Relaxed structures from a DFT study of C on O's site in Ga2O3 (R-3c)

They can include metastable forms and reference structures, such as a clean host or a free molecule. Learned potentials proposed many of the starting structures, and made any amorphous part.

A periodic cell (CGa32O47), relaxed in HSE06:
80
Lattice="-4.9855 -8.6352 0 -9.971 0 0 -4.9855 -2.8784 -8.9624" pbc="T T T"
Ga -10.059 -8.56 -8.723
Ga -12.53 -4.441 -8.68
Ga -7.476 -4.301 -8.651
Ga -14.984 -8.695 -8.623
O -9.096 -9.963 -8.056
O -11.751 -8.776 -7.853
O -14.287 -4.575 -7.941
O -14.012 -10.147 -7.831
O -16.728 -8.814 -7.763
O -14.237 -7.136 -7.834
O -9.22 -7.045 -7.849
O -11.489 -5.817 -7.839
O -6.54 -5.767 -7.848
O -9.221 -4.434 -7.847
O -6.672 -2.746 -7.843
O -11.939 -3.048 -7.519
Ga -4.824 -2.832 -7.099
Ga -12.499 -7.229 -7.008
Ga -7.491 -7.158 -7.026
Ga -9.971 -2.924 -6.924
Ga -12.404 -10.117 -6.428
Ga -9.957 -5.792 -6.416
Ga -14.955 -5.744 -6.433
C -12.97 -2.965 -6.283
Ga -17.337 -9.835 -6.153
O -15.571 -10.159 -5.561
O -10.646 -10.221 -5.583
O -13.153 -8.547 -5.584
O -15.92 -7.19 -5.594
O -10.93 -7.213 -5.584
O -13.214 -5.948 -5.615
O -8.215 -5.872 -5.592
O -5.709 -4.177 -5.574
O -8.4 -2.873 -5.572
O -8.266 -8.37 -5.539
O -10.575 -4.235 -5.53
Ga -12.434 -4.282 -4.925
Ga -14.879 -8.584 -4.755
Ga -7.467 -4.323 -4.794
Ga -9.991 -8.634 -4.731
Ga -12.434 -7.169 -4.186
Ga -7.478 -7.163 -4.143
Ga -9.936 -2.866 -4.127
Ga -5.097 -2.883 -4.136
O -6.508 -8.631 -3.381
O -14.174 -7.315 -3.364
O -11.697 -5.604 -3.385
O -6.716 -5.597 -3.362
O -4.005 -4.269 -3.45
O -11.686 -2.978 -3.363
O -4.206 -1.344 -3.42
O -11.474 -8.624 -3.322
O -9.231 -7.313 -3.295
O -8.979 -4.318 -3.323
O -6.762 -2.984 -3.326
O -9.205 -1.288 -3.315
Ga -4.967 -5.734 -2.582
Ga -9.993 -5.733 -2.524
Ga -7.491 -1.416 -2.507
Ga -2.498 -1.429 -2.535
Ga -12.47 -4.276 -2.022
Ga -14.979 -8.629 -1.919
Ga -10.004 -8.601 -1.889
Ga -7.508 -4.34 -1.932
O -5.807 -7.05 -1.206
O -13.465 -5.686 -1.217
O -13.237 -8.77 -1.085
O -8.261 -8.771 -1.123
O -8.496 -5.783 -1.107
O -10.766 -4.477 -1.116
O -5.759 -4.419 -1.135
O -8.258 -2.782 -1.129
O -3.267 -2.741 -1.142
O -10.984 -1.44 -1.131
O -5.981 -1.425 -1.088
O -10.819 -7.105 -1.008
Ga -7.492 -7.213 -0.299
Ga -12.607 -7.122 -0.295
Ga -10.019 -2.921 -0.318
Ga -4.976 -2.856 -0.29

A periodic cell (CGa32O47, charge +4), relaxed in DD-RSH-CAM:
80
Lattice="-4.9855 -8.6352 0 -9.971 0 0 -4.9855 -2.8784 -8.9624" pbc="T T T"
Ga -14.909 -8.625 -8.627
Ga -9.899 -8.565 -8.622
Ga -12.388 -4.382 -8.626
Ga -7.519 -4.305 -8.627
Ga -4.945 -2.87 -8.444
O -8.934 -10.049 -7.872
O -16.665 -8.718 -7.853
O -14.141 -4.45 -7.882
O -6.711 -2.74 -7.891
O -13.949 -10.086 -7.83
O -11.628 -8.777 -7.83
O -14.152 -7.049 -7.825
O -9.158 -7.047 -7.763
O -11.442 -5.779 -7.76
O -6.463 -5.693 -7.838
O -9.201 -4.432 -7.763
O -11.717 -2.768 -7.811
Ga -12.424 -7.241 -6.983
Ga -7.403 -7.131 -6.983
Ga -9.977 -2.863 -6.976
Ga -12.444 -10.138 -6.476
Ga -17.414 -9.972 -6.549
Ga -14.867 -5.695 -6.471
Ga -9.941 -5.768 -6.244
O -15.742 -10.206 -5.625
O -13.159 -8.539 -5.622
O -8.216 -8.549 -5.587
O -15.889 -7.129 -5.622
O -13.195 -5.843 -5.569
O -5.648 -3.978 -5.613
O -8.433 -2.875 -5.574
C -4.936 -2.877 -5.579
O -10.903 -7.262 -5.525
O -8.169 -5.851 -5.528
O -10.756 -4.189 -5.522
O -5.651 -1.78 -5.54
Ga -14.929 -8.623 -4.909
Ga -9.885 -8.693 -4.681
Ga -7.455 -4.25 -4.676
Ga -12.423 -4.421 -4.603
Ga -12.39 -7.257 -4.166
Ga -7.44 -7.145 -4.166
Ga -9.976 -2.89 -4.169
O -6.459 -8.609 -3.397
O -14.144 -7.331 -3.389
O -9.201 -1.313 -3.393
O -11.45 -8.694 -3.315
O -9.165 -7.332 -3.325
O -11.679 -5.67 -3.295
O -6.644 -5.604 -3.321
O -8.962 -4.305 -3.321
O -3.945 -4.339 -3.284
O -11.713 -2.984 -3.334
O -6.706 -3.005 -3.264
O -4.171 -1.297 -3.274
Ga -4.939 -2.881 -2.717
Ga -9.92 -5.764 -2.519
Ga -4.912 -5.817 -2.523
Ga -7.52 -1.447 -2.52
Ga -2.416 -1.369 -2.523
Ga -14.922 -8.632 -2.17
Ga -9.921 -8.6 -1.891
Ga -12.398 -4.348 -1.856
Ga -7.477 -4.324 -1.889
O -5.659 -4.341 -1.165
O -3.333 -2.772 -1.166
O -5.862 -1.526 -1.153
O -8.184 -8.787 -1.097
O -10.684 -7.071 -1.088
O -13.437 -5.755 -1.093
O -8.422 -5.754 -1.094
O -10.682 -4.447 -1.097
O -8.185 -2.729 -1.093
O -13.298 -8.747 -1.023
O -5.659 -7.179 -1.017
O -10.847 -1.35 -1.034
Ga -12.401 -7.167 -0.331
Ga -7.479 -7.186 -0.301
Ga -9.921 -2.91 -0.3
Ga -4.95 -2.874 -0.022

A periodic cell (CGa32O47, charge +3, atomic moments summing to 0.7 μB), relaxed in DD-RSH-CAM:
80
Lattice="-4.9855 -8.6352 0 -9.971 0 0 -4.9855 -2.8784 -8.9624" pbc="T T T"
Ga -12.386 -4.444 -8.867
Ga -10.024 -8.585 -8.69
Ga -7.488 -4.313 -8.703
Ga -14.96 -8.667 -8.643
O -8.998 -9.999 -7.863
O -16.721 -8.767 -7.853
O -9.183 -7.048 -7.86
O -11.471 -5.787 -7.867
O -9.196 -4.448 -7.85
O -6.789 -2.726 -7.874
O -14.016 -10.096 -7.817
O -11.735 -8.763 -7.828
O -14.23 -6.985 -7.839
O -6.399 -5.672 -7.827
O -11.761 -3.069 -7.573
O -13.743 -3.986 -7.38
Ga -5.162 -2.682 -7.062
Ga -12.47 -7.18 -7.019
Ga -7.457 -7.113 -7.027
Ga -9.865 -2.93 -6.903
C -12.768 -3.333 -6.648
Ga -12.512 -10.018 -6.425
Ga -17.408 -9.848 -6.41
Ga -9.942 -5.802 -6.437
Ga -14.972 -5.79 -6.307
O -15.724 -10.208 -5.612
O -10.686 -10.223 -5.596
O -13.244 -8.503 -5.592
O -8.267 -8.455 -5.571
O -15.958 -7.222 -5.598
O -10.956 -7.206 -5.61
O -13.221 -5.926 -5.585
O -8.195 -5.884 -5.615
O -5.68 -4.121 -5.612
O -8.416 -2.85 -5.564
O -10.571 -4.256 -5.516
Ga -14.967 -8.652 -4.751
Ga -9.988 -8.615 -4.76
Ga -12.341 -4.407 -4.782
Ga -7.482 -4.327 -4.78
Ga -12.486 -7.22 -4.188
Ga -7.489 -7.195 -4.156
Ga -9.953 -2.898 -4.132
Ga -5.11 -2.895 -4.059
O -3.998 -4.293 -3.458
O -11.481 -8.645 -3.368
O -6.509 -8.649 -3.355
O -11.723 -5.656 -3.356
O -6.722 -5.614 -3.38
O -11.722 -3.012 -3.406
O -4.225 -1.357 -3.437
O -14.21 -7.336 -3.34
O -9.232 -7.332 -3.332
O -8.986 -4.329 -3.309
O -6.795 -3.007 -3.328
O -9.237 -1.31 -3.347
Ga -5.001 -5.76 -2.56
Ga -7.511 -1.405 -2.603
Ga -2.516 -1.441 -2.563
Ga -9.988 -5.772 -2.535
Ga -12.499 -4.31 -2.008
Ga -14.98 -8.634 -1.934
Ga -9.983 -8.623 -1.933
Ga -7.509 -4.337 -1.933
O -13.503 -5.707 -1.177
O -5.949 -1.473 -1.163
O -13.211 -8.772 -1.08
O -8.244 -8.783 -1.149
O -5.762 -7.069 -1.116
O -8.502 -5.765 -1.092
O -10.793 -4.525 -1.139
O -5.759 -4.435 -1.143
O -8.313 -2.752 -1.083
O -3.228 -2.754 -1.145
O -10.916 -1.451 -1.073
O -10.784 -7.125 -1.049
Ga -12.564 -7.106 -0.407
Ga -10.071 -3.011 -0.389
Ga -7.501 -7.202 -0.322
Ga -4.944 -2.894 -0.3

A periodic cell (CGa32O47, charge +2), relaxed in DD-RSH-CAM:
80
Lattice="-4.9855 -8.6352 0 -9.971 0 0 -4.9855 -2.8784 -8.9624" pbc="T T T"
Ga -12.395 -4.406 -8.785
Ga -10.048 -8.548 -8.717
Ga -7.477 -4.311 -8.702
Ga -14.979 -8.684 -8.633
O -9.053 -9.952 -7.965
O -9.171 -7.041 -7.859
O -9.178 -4.452 -7.857
O -6.778 -2.72 -7.884
O -14.02 -10.109 -7.818
O -16.729 -8.802 -7.814
O -11.748 -8.758 -7.838
O -14.245 -7.007 -7.843
O -11.468 -5.796 -7.842
O -6.404 -5.682 -7.825
O -11.73 -3.088 -7.541
O -13.79 -3.952 -7.335
Ga -5.122 -2.628 -7.108
Ga -12.487 -7.191 -7.016
Ga -7.443 -7.146 -7.014
Ga -9.884 -2.948 -6.898
C -12.793 -3.264 -6.509
Ga -12.512 -10.037 -6.433
Ga -17.463 -9.921 -6.353
Ga -9.929 -5.825 -6.436
Ga -14.974 -5.761 -6.31
O -15.703 -10.215 -5.579
O -10.679 -10.223 -5.618
O -13.235 -8.53 -5.582
O -8.267 -8.451 -5.561
O -15.945 -7.218 -5.591
O -10.947 -7.225 -5.609
O -13.233 -5.981 -5.6
O -8.184 -5.899 -5.612
O -5.713 -4.138 -5.572
O -8.399 -2.855 -5.565
O -10.492 -4.283 -5.499
Ga -12.327 -4.396 -4.903
Ga -14.963 -8.657 -4.756
Ga -9.988 -8.627 -4.752
Ga -7.489 -4.334 -4.773
Ga -12.483 -7.216 -4.193
Ga -7.488 -7.193 -4.156
Ga -9.955 -2.888 -4.132
Ga -5.114 -2.913 -4.075
O -4.019 -4.302 -3.45
O -11.486 -8.639 -3.353
O -6.518 -8.649 -3.351
O -11.717 -5.635 -3.403
O -6.73 -5.614 -3.364
O -11.715 -2.999 -3.391
O -4.233 -1.363 -3.44
O -14.208 -7.345 -3.347
O -9.236 -7.326 -3.323
O -8.98 -4.315 -3.291
O -6.793 -2.992 -3.301
O -9.23 -1.313 -3.32
Ga -4.999 -5.76 -2.574
Ga -7.51 -1.396 -2.555
Ga -2.526 -1.444 -2.564
Ga -9.999 -5.757 -2.539
Ga -12.508 -4.298 -2.063
Ga -14.988 -8.631 -1.932
Ga -9.998 -8.607 -1.92
Ga -7.518 -4.322 -1.918
O -8.256 -8.778 -1.152
O -5.79 -7.058 -1.152
O -13.498 -5.691 -1.21
O -3.235 -2.748 -1.156
O -13.222 -8.764 -1.07
O -8.512 -5.76 -1.088
O -10.81 -4.523 -1.148
O -5.768 -4.415 -1.129
O -10.914 -1.446 -1.054
O -5.96 -1.448 -1.132
O -10.806 -7.109 -1.044
O -8.308 -2.738 -1.032
Ga -12.595 -7.091 -0.38
Ga -10.073 -3.02 -0.379
Ga -7.509 -7.199 -0.325
Ga -4.943 -2.871 -0.291

A periodic cell (CGa32O47, charge +1, atomic moments summing to 0.7 μB), relaxed in DD-RSH-CAM:
80
Lattice="-4.9855 -8.6352 0 -9.971 0 0 -4.9855 -2.8784 -8.9624" pbc="T T T"
Ga -10.041 -8.586 -8.71
Ga -12.515 -4.455 -8.702
Ga -7.501 -4.311 -8.689
Ga -14.98 -8.672 -8.642
O -9.064 -10.017 -7.992
O -9.214 -7.052 -7.853
O -6.514 -5.737 -7.857
O -14.256 -4.484 -7.879
O -6.736 -2.742 -7.866
O -14.014 -10.12 -7.835
O -16.739 -8.785 -7.804
O -11.74 -8.777 -7.846
O -14.23 -7.097 -7.844
O -11.486 -5.819 -7.838
O -9.22 -4.441 -7.846
O -11.891 -3.095 -7.487
Ga -4.978 -2.834 -7.14
Ga -12.488 -7.226 -7.004
Ga -7.483 -7.113 -7.027
Ga -9.9 -2.923 -6.901
Ga -12.421 -10.084 -6.438
Ga -9.952 -5.797 -6.425
Ga -14.938 -5.748 -6.432
Ga -17.354 -9.779 -6.261
C -12.75 -3.009 -6.308
O -15.599 -10.162 -5.585
O -10.615 -10.242 -5.626
O -13.172 -8.539 -5.589
O -8.269 -8.367 -5.553
O -15.923 -7.188 -5.611
O -10.935 -7.217 -5.587
O -13.211 -5.961 -5.608
O -8.201 -5.86 -5.604
O -5.67 -4.141 -5.609
O -8.385 -2.86 -5.575
O -10.548 -4.244 -5.516
Ga -12.397 -4.369 -4.866
Ga -14.901 -8.598 -4.756
Ga -7.459 -4.316 -4.789
Ga -9.984 -8.633 -4.739
Ga -12.448 -7.201 -4.185
Ga -7.481 -7.165 -4.155
Ga -9.944 -2.873 -4.126
Ga -5.091 -2.883 -4.116
O -3.999 -4.28 -3.455
O -6.507 -8.629 -3.381
O -14.184 -7.321 -3.355
O -11.71 -5.624 -3.373
O -6.711 -5.596 -3.378
O -11.701 -2.989 -3.379
O -4.213 -1.343 -3.431
O -11.471 -8.646 -3.339
O -9.234 -7.311 -3.309
O -8.971 -4.315 -3.32
O -6.76 -2.987 -3.332
O -9.209 -1.294 -3.324
Ga -4.978 -5.739 -2.571
Ga -9.988 -5.733 -2.526
Ga -7.497 -1.42 -2.51
Ga -2.501 -1.43 -2.547
Ga -12.472 -4.282 -2.008
Ga -14.98 -8.63 -1.938
Ga -10.008 -8.605 -1.902
Ga -7.509 -4.335 -1.937
O -5.789 -7.057 -1.171
O -13.484 -5.693 -1.194
O -13.232 -8.771 -1.08
O -8.266 -8.773 -1.137
O -8.498 -5.777 -1.111
O -10.764 -4.47 -1.124
O -5.763 -4.43 -1.137
O -8.269 -2.772 -1.116
O -3.272 -2.746 -1.148
O -10.981 -1.437 -1.133
O -5.989 -1.432 -1.091
O -10.817 -7.101 -1.021
Ga -7.503 -7.207 -0.312
Ga -12.603 -7.121 -0.338
Ga -10.024 -2.905 -0.308
Ga -4.984 -2.871 -0.29

A periodic cell (CGa32O47, atomic moments summing to 1.3 μB), relaxed in DD-RSH-CAM:
80
Lattice="-4.9855 -8.6352 0 -9.971 0 0 -4.9855 -2.8784 -8.9624" pbc="T T T"
Ga -14.958 -8.633 -8.663
Ga -9.985 -8.603 -8.681
Ga -12.461 -4.312 -8.661
Ga -7.489 -4.315 -8.671
O -9.012 -10.036 -7.923
O -11.686 -2.735 -7.892
O -6.735 -2.739 -7.855
O -13.979 -10.073 -7.849
O -11.712 -8.758 -7.843
O -16.698 -8.735 -7.842
O -14.203 -7.059 -7.844
O -9.213 -7.044 -7.845
O -11.488 -5.751 -7.832
O -6.49 -5.736 -7.839
O -14.197 -4.421 -7.83
O -9.216 -4.432 -7.843
Ga -5.007 -2.822 -7.085
Ga -12.466 -7.199 -7.011
Ga -7.477 -7.155 -7.014
Ga -9.981 -2.876 -7.011
Ga -17.429 -9.984 -6.482
Ga -12.47 -10.079 -6.432
Ga -9.966 -5.76 -6.427
Ga -14.943 -5.743 -6.421
O -15.687 -10.191 -5.617
O -10.712 -10.216 -5.615
O -13.216 -8.529 -5.601
O -8.238 -8.45 -5.616
O -15.93 -7.184 -5.602
O -10.944 -7.206 -5.602
O -13.221 -5.95 -5.591
O -8.228 -5.869 -5.604
O -10.698 -4.209 -5.586
O -5.726 -4.179 -5.591
C -13.309 -2.887 -5.606
O -8.45 -2.878 -5.602
Ga -14.954 -8.634 -4.782
Ga -9.96 -8.646 -4.787
Ga -7.484 -4.315 -4.777
Ga -12.44 -4.412 -4.728
Ga -12.465 -7.235 -4.185
Ga -7.48 -7.193 -4.187
Ga -9.979 -2.882 -4.185
Ga -5.012 -2.926 -4.12
O -11.477 -8.656 -3.363
O -6.503 -8.642 -3.37
O -14.2 -7.34 -3.356
O -9.216 -7.326 -3.358
O -11.715 -5.652 -3.357
O -6.728 -5.627 -3.358
O -8.992 -4.322 -3.353
O -9.218 -1.318 -3.359
O -4.227 -1.329 -3.373
O -4.031 -4.35 -3.29
O -11.683 -3.014 -3.31
O -6.736 -3.01 -3.347
Ga -9.973 -5.759 -2.532
Ga -5 -5.785 -2.521
Ga -7.491 -1.442 -2.526
Ga -2.49 -1.445 -2.537
Ga -14.964 -8.645 -1.957
Ga -9.975 -8.636 -1.948
Ga -12.476 -4.313 -1.925
Ga -7.489 -4.321 -1.94
O -13.228 -8.775 -1.133
O -8.24 -8.767 -1.131
O -10.734 -7.068 -1.131
O -5.761 -7.076 -1.141
O -13.445 -5.755 -1.124
O -8.468 -5.757 -1.12
O -10.734 -4.454 -1.112
O -5.759 -4.444 -1.101
O -8.24 -2.754 -1.111
O -3.256 -2.745 -1.11
O -10.954 -1.433 -1.11
O -5.967 -1.445 -1.131
Ga -12.475 -7.199 -0.325
Ga -7.488 -7.194 -0.306
Ga -9.975 -2.88 -0.299
Ga -4.991 -2.869 -0.289

A periodic cell (CGa32O47, charge -1, atomic moments summing to 0.6 μB), relaxed in DD-RSH-CAM:
80
Lattice="-4.9855 -8.6352 0 -9.971 0 0 -4.9855 -2.8784 -8.9624" pbc="T T T"
Ga -14.96 -8.64 -8.666
Ga -9.981 -8.611 -8.679
Ga -12.469 -4.315 -8.661
Ga -7.461 -4.312 -8.659
O -13.972 -10.08 -7.851
O -9.011 -10.031 -7.937
O -11.72 -8.745 -7.861
O -6.5 -5.77 -7.852
O -9.198 -4.441 -7.852
O -11.661 -2.752 -7.91
O -16.684 -8.765 -7.822
O -14.205 -7.07 -7.846
O -9.21 -7.051 -7.845
O -11.482 -5.751 -7.837
O -14.205 -4.445 -7.841
O -6.71 -2.737 -7.846
Ga -12.471 -7.192 -7.012
Ga -7.477 -7.194 -7.008
Ga -9.968 -2.891 -7.014
Ga -4.969 -2.804 -6.988
Ga -17.412 -10.066 -6.412
Ga -12.49 -10.068 -6.435
Ga -9.961 -5.771 -6.433
Ga -14.96 -5.738 -6.424
O -15.645 -10.19 -5.608
O -10.806 -10.147 -5.606
O -13.227 -8.508 -5.606
O -8.235 -8.468 -5.604
O -15.932 -7.193 -5.599
O -10.948 -7.198 -5.604
O -13.222 -5.932 -5.602
O -8.242 -5.895 -5.599
O -10.664 -4.209 -5.6
O -5.827 -4.245 -5.607
C -13.423 -2.878 -5.605
O -8.455 -2.88 -5.603
Ga -9.973 -8.652 -4.785
Ga -14.946 -8.624 -4.776
Ga -12.432 -4.328 -4.799
Ga -7.504 -4.328 -4.775
Ga -12.462 -7.199 -4.19
Ga -7.484 -7.203 -4.185
Ga -9.967 -2.869 -4.188
Ga -4.971 -2.947 -4.22
O -11.485 -8.627 -3.352
O -6.495 -8.646 -3.366
O -14.195 -7.338 -3.357
O -9.218 -7.317 -3.354
O -11.7 -5.622 -3.382
O -8.986 -4.317 -3.355
O -6.709 -3.015 -3.359
O -9.199 -1.313 -3.35
O -4.233 -1.305 -3.363
O -6.734 -5.645 -3.342
O -4.029 -4.361 -3.28
O -11.66 -2.999 -3.301
Ga -9.975 -5.754 -2.531
Ga -4.994 -5.782 -2.522
Ga -7.461 -1.448 -2.539
Ga -2.498 -1.445 -2.538
Ga -9.969 -8.633 -1.953
Ga -12.477 -4.317 -1.959
Ga -14.949 -8.651 -1.947
Ga -7.473 -4.323 -1.949
O -13.216 -8.78 -1.128
O -8.232 -8.762 -1.124
O -10.731 -7.066 -1.129
O -5.754 -7.078 -1.149
O -13.429 -5.757 -1.125
O -8.462 -5.758 -1.121
O -10.731 -4.458 -1.116
O -5.752 -4.447 -1.096
O -8.232 -2.762 -1.119
O -3.246 -2.745 -1.117
O -10.947 -1.435 -1.107
O -5.959 -1.448 -1.136
Ga -12.476 -7.199 -0.294
Ga -7.474 -7.195 -0.299
Ga -9.969 -2.884 -0.294
Ga -4.978 -2.869 -0.301

A periodic cell (CGa32O47, charge -2), relaxed in DD-RSH-CAM:
80
Lattice="-4.9855 -8.6352 0 -9.971 0 0 -4.9855 -2.8784 -8.9624" pbc="T T T"
Ga -14.967 -8.655 -8.663
Ga -9.975 -8.611 -8.679
Ga -12.467 -4.32 -8.662
Ga -7.452 -4.307 -8.653
O -9.014 -10.021 -7.95
O -11.719 -8.744 -7.873
O -14.209 -7.104 -7.854
O -6.516 -5.792 -7.872
O -14.221 -4.53 -7.932
O -9.196 -4.439 -7.852
O -11.658 -2.763 -7.915
O -13.965 -10.086 -7.843
O -16.682 -8.774 -7.801
O -9.212 -7.048 -7.843
O -11.484 -5.758 -7.835
O -6.678 -2.745 -7.834
Ga -12.478 -7.206 -7.014
Ga -7.479 -7.205 -7.007
Ga -9.978 -2.886 -7.013
Ga -4.897 -2.872 -6.988
Ga -12.469 -10.082 -6.43
Ga -9.956 -5.77 -6.429
Ga -14.969 -5.75 -6.445
Ga -17.463 -10.083 -6.306
O -15.644 -10.192 -5.6
O -10.822 -10.104 -5.59
O -13.228 -8.521 -5.608
O -8.249 -8.424 -5.588
O -15.934 -7.201 -5.599
O -10.95 -7.19 -5.605
O -13.235 -5.972 -5.619
O -8.242 -5.881 -5.597
O -5.842 -4.288 -5.628
O -10.66 -4.206 -5.607
C -13.494 -2.881 -5.601
O -8.455 -2.879 -5.602
Ga -12.476 -4.314 -4.904
Ga -14.943 -8.624 -4.78
Ga -9.984 -8.642 -4.767
Ga -7.483 -4.314 -4.78
Ga -12.465 -7.188 -4.192
Ga -7.491 -7.19 -4.184
Ga -9.976 -2.873 -4.187
Ga -4.897 -2.886 -4.218
O -6.497 -8.638 -3.367
O -14.197 -7.34 -3.36
O -11.697 -5.611 -3.406
O -8.977 -4.31 -3.361
O -6.674 -3.009 -3.37
O -9.196 -1.314 -3.35
O -11.502 -8.603 -3.335
O -9.221 -7.286 -3.345
O -6.732 -5.647 -3.332
O -4.032 -4.373 -3.261
O -11.656 -2.986 -3.293
O -4.251 -1.224 -3.281
Ga -4.989 -5.784 -2.519
Ga -9.981 -5.738 -2.536
Ga -7.45 -1.452 -2.546
Ga -2.498 -1.438 -2.538
Ga -12.483 -4.316 -1.998
Ga -7.462 -4.33 -1.959
Ga -14.943 -8.653 -1.947
Ga -9.965 -8.62 -1.927
O -5.751 -7.078 -1.155
O -8.221 -2.777 -1.152
O -13.217 -8.781 -1.125
O -8.223 -8.747 -1.092
O -10.734 -7.061 -1.114
O -13.416 -5.757 -1.123
O -8.458 -5.758 -1.121
O -10.733 -4.461 -1.131
O -5.75 -4.447 -1.086
O -3.248 -2.742 -1.121
O -10.953 -1.432 -1.12
O -5.965 -1.448 -1.123
Ga -12.483 -7.198 -0.253
Ga -7.464 -7.189 -0.288
Ga -9.965 -2.895 -0.321
Ga -4.972 -2.867 -0.299

A periodic cell (CGa32O47), relaxed in DD-RSH-CAM:
80
Lattice="-4.9855 -8.6352 0 -9.971 0 0 -4.9855 -2.8784 -8.9624" pbc="T T T"
Ga -10.06 -8.555 -8.723
Ga -12.531 -4.442 -8.678
Ga -7.477 -4.302 -8.656
Ga -14.983 -8.689 -8.63
O -9.103 -9.964 -8.064
O -11.751 -8.774 -7.853
O -14.285 -4.579 -7.941
O -14.014 -10.14 -7.832
O -16.727 -8.811 -7.767
O -14.234 -7.138 -7.831
O -9.22 -7.042 -7.845
O -11.49 -5.817 -7.834
O -6.542 -5.767 -7.847
O -9.221 -4.436 -7.845
O -6.682 -2.743 -7.842
O -11.937 -3.054 -7.51
Ga -4.833 -2.832 -7.112
Ga -12.5 -7.231 -7.002
Ga -7.491 -7.156 -7.018
Ga -9.962 -2.924 -6.918
Ga -12.407 -10.111 -6.432
Ga -9.958 -5.794 -6.418
Ga -14.956 -5.743 -6.44
C -12.968 -2.963 -6.276
Ga -17.324 -9.825 -6.16
O -15.565 -10.157 -5.561
O -10.644 -10.226 -5.591
O -13.159 -8.542 -5.585
O -15.917 -7.191 -5.596
O -10.93 -7.215 -5.582
O -13.216 -5.953 -5.616
O -8.216 -5.872 -5.595
O -5.71 -4.179 -5.575
O -8.394 -2.873 -5.575
O -8.264 -8.369 -5.537
O -10.573 -4.232 -5.533
Ga -12.423 -4.297 -4.915
Ga -7.467 -4.325 -4.792
Ga -14.877 -8.585 -4.747
Ga -9.988 -8.637 -4.731
Ga -12.432 -7.171 -4.187
Ga -7.478 -7.164 -4.148
Ga -9.935 -2.865 -4.131
Ga -5.101 -2.883 -4.138
O -4.005 -4.269 -3.454
O -6.511 -8.632 -3.377
O -14.173 -7.316 -3.364
O -11.694 -5.611 -3.376
O -6.714 -5.598 -3.363
O -11.686 -2.979 -3.359
O -4.209 -1.343 -3.42
O -11.47 -8.628 -3.324
O -9.231 -7.313 -3.297
O -8.976 -4.316 -3.325
O -6.761 -2.982 -3.326
O -9.203 -1.289 -3.313
Ga -4.965 -5.737 -2.578
Ga -9.987 -5.73 -2.521
Ga -7.49 -1.416 -2.501
Ga -2.501 -1.43 -2.527
Ga -12.472 -4.28 -2.026
Ga -14.982 -8.631 -1.925
Ga -10.009 -8.594 -1.889
Ga -7.505 -4.337 -1.94
O -5.806 -7.051 -1.201
O -13.468 -5.687 -1.217
O -13.24 -8.774 -1.087
O -8.264 -8.77 -1.124
O -8.495 -5.78 -1.109
O -10.766 -4.474 -1.123
O -5.758 -4.419 -1.136
O -8.257 -2.782 -1.128
O -3.27 -2.745 -1.143
O -10.986 -1.441 -1.131
O -5.983 -1.423 -1.084
O -10.824 -7.098 -1.006
Ga -7.493 -7.21 -0.3
Ga -12.614 -7.125 -0.297
Ga -10.019 -2.921 -0.313
Ga -4.978 -2.856 -0.286

A periodic cell (CGa32O47, charge +3, atomic moments summing to 0.7 μB), relaxed in r2SCAN:
80
Lattice="-4.9855 -8.6352 0 -9.971 0 0 -4.9855 -2.8784 -8.9624" pbc="T T T"
Ga -14.976 -8.617 -8.669
Ga -9.983 -8.637 -8.643
Ga -7.508 -4.351 -8.603
Ga -12.476 -4.321 -8.645
O -13.973 -10.061 -7.894
O -14.217 -7.054 -7.868
O -9.226 -7.053 -7.861
O -9.242 -4.453 -7.86
O -6.796 -2.745 -7.869
O -11.705 -8.779 -7.823
O -16.711 -8.744 -7.845
O -11.491 -5.754 -7.848
O -6.492 -5.753 -7.833
O -14.183 -4.409 -7.765
O -11.725 -2.748 -7.799
O -8.983 -10.099 -7.748
Ga -9.952 -2.861 -7.072
Ga -5.1 -2.87 -7.131
Ga -12.474 -7.203 -7.041
Ga -7.5 -7.179 -7.015
Ga -12.466 -10.063 -6.424
Ga -17.344 -10.013 -6.408
Ga -14.975 -5.783 -6.441
Ga -9.988 -5.738 -6.447
O -15.556 -10.136 -5.69
O -10.664 -10.276 -5.587
O -13.18 -8.51 -5.583
O -8.237 -8.47 -5.62
O -15.945 -7.192 -5.592
O -10.969 -7.17 -5.599
O -13.253 -5.948 -5.624
O -8.261 -5.9 -5.611
O -10.746 -4.175 -5.597
O -5.703 -4.175 -5.613
O -8.418 -2.908 -5.645
Ga -9.983 -8.611 -4.88
Ga -14.925 -8.591 -4.762
Ga -12.451 -4.507 -4.815
Ga -7.522 -4.372 -4.786
C -12.768 -2.418 -4.56
Ga -9.874 -2.832 -4.295
Ga -12.435 -7.263 -4.165
Ga -7.485 -7.207 -4.182
Ga -5.163 -3.055 -4.142
O -3.772 -1.741 -3.824
O -11.758 -2.687 -3.62
O -11.385 -8.721 -3.376
O -9.237 -7.412 -3.356
O -11.741 -5.6 -3.353
O -6.75 -5.62 -3.373
O -9.027 -4.298 -3.386
O -9.207 -1.306 -3.351
O -6.488 -8.606 -3.336
O -14.165 -7.333 -3.34
O -4.015 -4.375 -3.345
O -6.8 -3.022 -3.337
Ga -9.976 -5.73 -2.566
Ga -5.037 -5.8 -2.515
Ga -7.494 -1.44 -2.502
Ga -2.422 -1.311 -2.333
Ga -14.914 -8.617 -1.944
Ga -10.064 -8.515 -1.854
Ga -7.505 -4.315 -1.924
Ga -12.554 -4.398 -1.849
O -10.773 -4.391 -1.19
O -3.239 -2.739 -1.162
O -5.927 -1.438 -1.17
O -13.196 -8.769 -1.098
O -8.314 -8.762 -1.136
O -5.757 -7.083 -1.096
O -10.797 -6.987 -1.113
O -13.499 -5.808 -1.072
O -8.504 -5.751 -1.149
O -5.761 -4.456 -1.129
O -8.239 -2.735 -1.093
O -10.933 -1.396 -1.065
Ga -7.507 -7.173 -0.31
Ga -9.979 -2.885 -0.307
Ga -5.003 -2.892 -0.312
Ga -12.496 -7.207 -0.235
